Relaxed structures: Zn3SSeTe

Films of Zn3SSeTe with (11-20) faces were cut to different thicknesses. Each has the bulk's composition, and bare surfaces. Indices refer to the conventional cell of the ordered crystal (P3m1). The in-plane lattice was held at the bulk's, and all atoms relaxed.

The (11-20) surface of Zn3SSeTe (P3m1), 4.1 Å film, relaxed in PBE (VASP):
12
Lattice="10.0387 0 0 0 7.0965 0 0 0 15.0488" pbc="T T F"
Te 7.631 3.766 6.062
Se 1.007 1.276 6.36
S 4.286 6.135 6.578
Zn 9.981 3.324 7.143
Zn 3.251 0.986 7.239
Zn 6.47 5.802 7.239
Zn 6.47 2.253 7.81
Zn 3.251 4.534 7.81
Zn 9.981 6.872 7.906
S 4.286 2.587 8.471
Se 1.007 4.824 8.688
Te 7.631 0.218 8.986

The (11-20) surface of Zn3SSeTe (P3m1), 6.1 Å film, relaxed in PBE (VASP):
18
Lattice="10.0387 0 0 0 7.0965 0 0 0 17.0976" pbc="T T F"
Te 7.482 3.5 6.138
Se 0.99 1.212 6.389
S 4.135 6.004 6.559
Zn 6.385 5.729 6.84
Zn 9.974 3.336 6.91
Zn 3.308 1.003 7.036
Te 7.639 0.145 8.549
Zn 0.281 0.191 8.549
S 4.255 2.536 8.549
Zn 6.663 2.612 8.549
Se 0.969 4.847 8.549
Zn 3.485 4.873 8.549
Zn 3.308 1.003 10.061
Zn 9.974 3.336 10.187
Zn 6.385 5.729 10.258
S 4.135 6.004 10.539
Se 0.99 1.212 10.709
Te 7.482 3.5 10.96

The (11-20) surface of Zn3SSeTe (P3m1), 8.2 Å film, relaxed in PBE (VASP):
24
Lattice="10.0387 0 0 0 7.0965 0 0 0 19.1463" pbc="T T F"
Te 7.517 3.528 6.013
Se 0.98 1.205 6.38
S 4.127 5.994 6.598
Zn 6.371 5.671 6.904
Zn 9.95 3.305 6.99
Zn 3.252 0.958 7.17
Zn 6.586 2.532 8.291
Zn 0.192 0.096 8.421
Zn 3.476 4.801 8.491
Te 7.572 0.104 8.606
S 4.219 2.485 8.623
Se 0.971 4.804 8.606
Se 0.971 1.255 10.54
Te 7.572 3.652 10.541
S 4.219 6.034 10.524
Zn 3.476 1.253 10.655
Zn 0.192 3.644 10.725
Zn 6.586 6.08 10.856
Zn 3.252 4.506 11.977
Zn 6.371 2.122 12.242
Zn 9.95 6.853 12.157
S 4.127 2.445 12.548
Se 0.98 4.753 12.767
Te 7.517 7.076 13.133
